Relaxed structures: Zr2PdSb3

In Zr2PdSb3, every Zr atom was replaced by Ti or Ta. Each began in the structure of Zr2PdSb3, and the atoms and the lattice relaxed within its symmetry.

Zr2PdSb3 (P-4m2), relaxed in AM05 (VASP):
{"group": "P-4m2", "cell": {"a": 3.905, "c": 8.549}, "sites": [["Pd", "1a", 0, 0, 0], ["Sb", "1b", 0.5, 0.5, 0], ["Sb", "2g", 0, 0.5, 0.6184], ["Zr", "2g", 0, 0.5, 0.2601]]}

Zr2PdSb3 (P-4m2), relaxed in OFR2 (VASP):
{"group": "P-4m2", "cell": {"a": 3.928, "c": 8.576}, "sites": [["Pd", "1a", 0, 0, 0], ["Sb", "1b", 0.5, 0.5, 0], ["Sb", "2g", 0, 0.5, 0.6208], ["Zr", "2g", 0, 0.5, 0.2617]]}

Ti2PdSb3 (P-4m2), relaxed in AM05 (VASP):
{"group": "P-4m2", "cell": {"a": 3.81, "c": 8.119}, "sites": [["Pd", "1a", 0, 0, 0], ["Sb", "1b", 0.5, 0.5, 0], ["Sb", "2g", 0, 0.5, 0.6235], ["Ti", "2g", 0, 0.5, 0.2613]]}

Ti2PdSb3 (P-4m2), relaxed in OFR2 (VASP):
{"group": "P-4m2", "cell": {"a": 3.825, "c": 8.177}, "sites": [["Pd", "1a", 0, 0, 0], ["Sb", "1b", 0.5, 0.5, 0], ["Sb", "2g", 0, 0.5, 0.6242], ["Ti", "2g", 0, 0.5, 0.2628]]}

Ti2PdSb3 (P-4m2), relaxed in SCAN (VASP):
{"group": "P-4m2", "cell": {"a": 3.827, "c": 8.163}, "sites": [["Pd", "1a", 0, 0, 0], ["Sb", "1b", 0.5, 0.5, 0], ["Sb", "2g", 0, 0.5, 0.6236], ["Ti", "2g", 0, 0.5, 0.2622]]}

Ti2PdSb3 (P-4m2), relaxed in HSE06 (our DFT code):
{"group": "P-4m2", "cell": {"a": 3.818, "c": 8.232}, "sites": [["Pd", "1a", 0, 0, 0], ["Sb", "1b", 0.5, 0.5, 0], ["Sb", "2g", 0, 0.5, 0.6225], ["Ti", "2g", 0, 0.5, 0.2655]]}

Ta2PdSb3 (P-4m2), relaxed in AM05 (VASP):
{"group": "P-4m2", "cell": {"a": 3.79, "c": 8.269}, "sites": [["Pd", "1a", 0, 0, 0], ["Sb", "1b", 0.5, 0.5, 0], ["Sb", "2g", 0, 0.5, 0.6163], ["Ta", "2g", 0, 0.5, 0.2618]]}

Ta2PdSb3 (P-4m2), relaxed in OFR2 (VASP):
{"group": "P-4m2", "cell": {"a": 3.813, "c": 8.276}, "sites": [["Pd", "1a", 0, 0, 0], ["Sb", "1b", 0.5, 0.5, 0], ["Sb", "2g", 0, 0.5, 0.6173], ["Ta", "2g", 0, 0.5, 0.262]]}

Ta2PdSb3 (P-4m2), relaxed in SCAN (VASP):
{"group": "P-4m2", "cell": {"a": 3.799, "c": 8.286}, "sites": [["Pd", "1a", 0, 0, 0], ["Sb", "1b", 0.5, 0.5, 0], ["Sb", "2g", 0, 0.5, 0.6168], ["Ta", "2g", 0, 0.5, 0.2619]]}

Ta2PdSb3 (P-4m2), held on the lattice of Zr2PdSb3, relaxed in r2SCAN (our DFT code):
{"group": "P-4m2", "cell": {"a": 3.955, "c": 8.647}, "sites": [["Pd", "1a", 0, 0, 0], ["Sb", "1b", 0.5, 0.5, 0], ["Sb", "2g", 0, 0.5, 0.6188], ["Ta", "2g", 0, 0.5, 0.2606]]}

Ta2PdSb3 (P-4m2), held on the lattice of Zr2PdSb3, relaxed in PBEsol (our DFT code):
{"group": "P-4m2", "cell": {"a": 3.912, "c": 8.544}, "sites": [["Pd", "1a", 0, 0, 0], ["Sb", "1b", 0.5, 0.5, 0], ["Sb", "2g", 0, 0.5, 0.618], ["Ta", "2g", 0, 0.5, 0.2603]]}

Ta2PdSb3 (P-4m2), held on the lattice of Zr2PdSb3, relaxed in AM05 (VASP):
{"group": "P-4m2", "cell": {"a": 3.905, "c": 8.549}, "sites": [["Pd", "1a", 0, 0, 0], ["Sb", "1b", 0.5, 0.5, 0], ["Sb", "2g", 0, 0.5, 0.6176], ["Ta", "2g", 0, 0.5, 0.2604]]}

Ta2PdSb3 (P-4m2), held on the lattice of Zr2PdSb3, relaxed in OFR2 (VASP):
{"group": "P-4m2", "cell": {"a": 3.928, "c": 8.576}, "sites": [["Pd", "1a", 0, 0, 0], ["Sb", "1b", 0.5, 0.5, 0], ["Sb", "2g", 0, 0.5, 0.6185], ["Ta", "2g", 0, 0.5, 0.2605]]}

Ta2PdSb3 (P-4m2), held on the lattice of Zr2PdSb3, relaxed in SCAN (VASP):
{"group": "P-4m2", "cell": {"a": 3.928, "c": 8.607}, "sites": [["Pd", "1a", 0, 0, 0], ["Sb", "1b", 0.5, 0.5, 0], ["Sb", "2g", 0, 0.5, 0.6184], ["Ta", "2g", 0, 0.5, 0.2597]]}

Ta2PdSb3 (P-4m2), held on the lattice of Zr2PdSb3, relaxed in HSE06 (our DFT code):
{"group": "P-4m2", "cell": {"a": 3.923, "c": 8.659}, "sites": [["Pd", "1a", 0, 0, 0], ["Sb", "1b", 0.5, 0.5, 0], ["Sb", "2g", 0, 0.5, 0.6178], ["Ta", "2g", 0, 0.5, 0.262]]}
